Orthorhombic Gd3RhGeSi from first principles

The starting structure is that of Pr3CoGe2 (Pnma), with Pr replaced by Gd, Co replaced by Rh, and the Ge on one of its sites replaced by Si.

Method
VASP relaxed the atoms and the lattice in PBE+U, with PBE PAW potentials (Si, Ge_d, Rh_pv, Gd), a 520 eV cutoff, Gaussian smearing of 0.1 eV, U = 6 eV on Gd f and 2×6×2 k-points along the computed cell's own vectors. The spins are collinear and spin–orbit coupling is left out, so no moment has an orbital part. An atom's moment is the part within a sphere round it, so the atoms' moments needn't add up to the cell's. In a test, a search of spin orders like the one below ended with antiparallel spins for three in four known antiferromagnets, and with parallel ones for seven in eight ferromagnets.

Computing times, on virtual CPUs of a shared Intel Xeon server
Method | k-points | Work | Runs | Total CPU time
PBE+U (VASP) | 2×6×2 | 1 cell of 24 atoms, relaxed | 4 | 78 h
A total includes any relaxation, mostly from another method's geometry, and further runs for band edges, spin states, other properties or references, whose cells and meshes can differ.

The PBE+U formation energy is against the pure elements, each relaxed by the same method, and has no fitted corrections. In a test on known compounds, such values lay typically 0.05 eV per atom from measured enthalpies, and over 0.18 in one case of ten. It doesn't show whether the crystal is stable against other compounds.

Structure
The crystal is orthorhombic (Pnma). Its 24-atom cell in fractional coordinates:
a, b, c = 11.714, 4.205, 11.547 Å; α, β, γ = 90°, 90°, 90°
Si 0.9805 0.25 0.8133
Si 0.4805 0.25 0.6867
Si 0.0195 0.75 0.1867
Si 0.5195 0.75 0.3133
Ge 0.8089 0.25 0.4977
Ge 0.3089 0.25 0.0023
Ge 0.1911 0.75 0.5023
Ge 0.6911 0.75 0.9977
Rh 0.6264 0.25 0.3653
Rh 0.1264 0.25 0.1347
Rh 0.3736 0.75 0.6347
Rh 0.8736 0.75 0.8653
Gd 0.8815 0.25 0.0567
Gd 0.3815 0.25 0.4433
Gd 0.1185 0.75 0.9433
Gd 0.6185 0.75 0.5567
Gd 0.5548 0.25 0.1278
Gd 0.0548 0.25 0.3722
Gd 0.4452 0.75 0.8722
Gd 0.9452 0.75 0.6278
Gd 0.7153 0.25 0.8011
Gd 0.2153 0.25 0.6989
Gd 0.2847 0.75 0.1989
Gd 0.7847 0.75 0.3011

Spin moments in μB, in the same order of atoms:
PBE+U: −0.05 −0.05 −0.05 −0.05 −0.06 −0.06 −0.06 −0.06 −0.12 −0.12 −0.12 −0.12 6.94 6.94 6.94 6.94 6.95 6.95 6.95 6.95 6.96 6.96 6.96 6.96

Results
Property | Method and value
Net spin moment of the 24-atom cell | PBE+U gives 87.29 μB
Formation energy | PBE+U gives −0.820 eV/atom
Volume | PBE+U gives 23.70 Å³ per atom

In PBE+U the state given has parallel spins, and no gap or one of under 0.1 eV. Its spins started with sizes of 7 μB on Gd. The crystal was first relaxed from a start with parallel spins, and one other pattern of signs was then tried at that geometry. The first state is the one given. The other had antiparallel spins that don't cancel, with a net moment of 72.99 μB for this cell, and lay 2 meV per atom of Gd above it. So small a difference leaves the true order open. The relaxation kept the symmetry of the atoms and their starting spins. Any distortions of under 0.02 Å were then averaged out.